Relaxed structures: CuGaGe

Films of CuGaGe with (110) faces were cut to different thicknesses. Each has the bulk's composition, and bare surfaces. Indices refer to the conventional cell of the ordered crystal (F-43m). The in-plane lattice was held at the bulk's, and all atoms relaxed.

The (110) surface of CuGaGe (F-43m), 4.1 Å film, relaxed in r2SCAN:
6
Lattice="5.8037 0 0 0 4.1038 0 0 0 15.0451" pbc="T T F"
Ge 1.439 0 6.527
Cu 2.894 2.052 6.486
Ga 4.373 0 6.563
Ga 1.471 2.052 8.482
Ge 4.341 2.052 8.518
Cu 5.795 0 8.559

The (110) surface of CuGaGe (F-43m), 4.1 Å film, relaxed in PBEsol:
6
Lattice="5.7875 0 0 0 4.0924 0 0 0 15.0451" pbc="T T F"
Ge 1.445 0 6.525
Ga 4.353 0 6.549
Cu 2.883 2.046 6.498
Cu 5.777 0 8.547
Ga 1.459 2.046 8.496
Ge 4.339 2.046 8.521

The (110) surface of CuGaGe (F-43m), 6.1 Å film, relaxed in r2SCAN:
9
Lattice="5.8037 0 0 0 4.1038 0 0 0 17.0903" pbc="T T F"
Ge 1.438 0 6.436
Ga 4.392 0 6.414
Cu 2.878 2.052 6.589
Cu 0.014 0 8.545
Ga 1.402 2.052 8.545
Ge 4.381 2.052 8.545
Cu 2.878 2.052 10.501
Ge 1.438 0 10.654
Ga 4.392 0 10.677

The (110) surface of CuGaGe (F-43m), 6.1 Å film, relaxed in PBEsol:
9
Lattice="5.7875 0 0 0 4.0924 0 0 0 17.0903" pbc="T T F"
Ge 1.443 0 6.448
Ga 4.373 0 6.421
Cu 2.87 2.046 6.583
Cu 0.012 0 8.545
Ga 1.404 2.046 8.545
Ge 4.36 2.046 8.545
Cu 2.87 2.046 10.508
Ge 1.443 0 10.642
Ga 4.373 0 10.669

The (110) surface of CuGaGe (F-43m), 8.2 Å film, relaxed in r2SCAN:
12
Lattice="5.8037 0 0 0 4.1038 0 0 0 19.1354" pbc="T T F"
Ga 4.454 0 6.431
Ge 1.384 0 6.503
Cu 2.888 2.052 6.548
Ga 1.383 2.052 8.457
Ge 4.403 2.052 8.467
Cu 5.8 0 8.697
Cu 2.898 2.052 10.439
Ge 1.501 0 10.668
Ga 4.285 0 10.679
Cu 5.79 0 12.587
Ge 4.286 2.052 12.632
Ga 1.552 2.052 12.704

The (110) surface of CuGaGe (F-43m), 8.2 Å film, relaxed in PBEsol:
12
Lattice="5.7875 0 0 0 4.0924 0 0 0 19.1354" pbc="T T F"
Ga 4.422 0 6.433
Ge 1.395 0 6.512
Cu 2.877 2.046 6.553
Ga 1.389 2.046 8.476
Ge 4.387 2.046 8.473
Cu 5.786 0 8.685
Cu 2.893 2.046 10.451
Ge 1.493 0 10.662
Ga 4.282 0 10.66
Cu 5.771 0 12.582
Ge 4.289 2.046 12.624
Ga 1.528 2.046 12.702

The (110) surface of CuGaGe (F-43m), 10.2 Å film, relaxed in r2SCAN:
15
Lattice="5.8037 0 0 0 4.1038 0 0 0 21.1805" pbc="T T F"
Ga 4.432 0 6.436
Ge 1.391 0 6.458
Cu 2.876 2.052 6.59
Ga 1.405 2.052 8.524
Ge 4.387 2.052 8.546
Cu 0.017 0 8.622
Ge 1.494 0 10.59
Ga 4.322 0 10.59
Cu 2.894 2.052 10.59
Cu 0.017 0 12.558
Ge 4.387 2.052 12.634
Ga 1.405 2.052 12.656
Cu 2.876 2.052 14.59
Ge 1.391 0 14.722
Ga 4.432 0 14.745

The (110) surface of CuGaGe (F-43m), 10.2 Å film, relaxed in PBEsol:
15
Lattice="5.7875 0 0 0 4.0924 0 0 0 21.1805" pbc="T T F"
Ga 4.401 0 6.432
Ge 1.403 0 6.465
Cu 2.87 2.046 6.578
Ga 1.415 2.046 8.529
Ge 4.364 2.046 8.547
Cu 0.013 0 8.611
Ge 1.482 0 10.59
Ga 4.318 0 10.59
Cu 2.889 2.046 10.59
Cu 0.013 0 12.57
Ge 4.364 2.046 12.634
Ga 1.415 2.046 12.652
Cu 2.87 2.046 14.603
Ge 1.403 0 14.716
Ga 4.401 0 14.748
